Relaxed structures: TiNiSi2

In TiNiSi2, one Si atom in 16 (site 1 of 2) was replaced by Zn or In. All runs used one cell of 32 atoms, in which the atoms and the lattice relaxed.

TiNiSi2 (Pmm2), relaxed in PBE:
{"group": "Pmm2", "cell": {"a": 3.787, "b": 3.833, "c": 3.543}, "sites": [["Ni", "1a", 0, 0, 0.4982], ["Si", "1b", 0, 0.5, 0.0005], ["Si", "1c", 0.5, 0, 0.0004], ["Ti", "1d", 0.5, 0.5, 0.5008]]}

Zn substituting for Si (site 1 of 2) in TiNiSi2 (Pmm2), 1 in 16, relaxed in PBE:
{"group": "Fmm2", "cell": {"a": 7.652, "b": 15.192, "c": 14.221}, "sites": [["Ni", "8c", 0, 0.1243, 0.4969], ["Ni", "8c", 0, 0.1244, 0.753], ["Ni", "8c", 0, 0.1293, 0.2492], ["Ni", "8c", 0, 0.1293, 0.0004], ["Si", "4a", 0, 0, 0.125], ["Si", "4a", 0, 0, 0.3827], ["Si", "4a", 0, 0, 0.8674], ["Si", "8c", 0, 0.2468, 0.125], ["Si", "8c", 0, 0.25, 0.375], ["Si", "16e", 0.2408, 0.1237, 0.625], ["Si", "16e", 0.25, 0.1258, 0.875], ["Ti", "8b", 0.25, 0.25, 0.0006], ["Ti", "8b", 0.25, 0.25, 0.2495], ["Ti", "8d", 0.2365, 0, 0.9974], ["Ti", "8d", 0.2366, 0, 0.2527], ["Zn", "4a", 0, 0, 0.625]]}

In substituting for Si (site 1 of 2) in TiNiSi2 (Pmm2), 1 in 16, relaxed in PBE:
{"group": "Fmm2", "cell": {"a": 7.87, "b": 15.027, "c": 14.304}, "sites": [["In", "4a", 0, 0, 0.6251], ["Ni", "8c", 0, 0.128, 0.763], ["Ni", "8c", 0, 0.128, 0.4871], ["Ni", "8c", 0, 0.1297, 0.9992], ["Ni", "8c", 0, 0.1298, 0.2507], ["Si", "4a", 0, 0, 0.125], ["Si", "4a", 0, 0, 0.3806], ["Si", "4a", 0, 0, 0.8694], ["Si", "8c", 0, 0.2368, 0.625], ["Si", "8c", 0, 0.25, 0.375], ["Si", "16e", 0.2226, 0.1257, 0.125], ["Si", "16e", 0.25, 0.1267, 0.875], ["Ti", "8b", 0.25, 0.25, 0.002], ["Ti", "8b", 0.25, 0.25, 0.248], ["Ti", "8d", 0.2352, 0, 0.2534], ["Ti", "8d", 0.2354, 0, 0.9966]]}
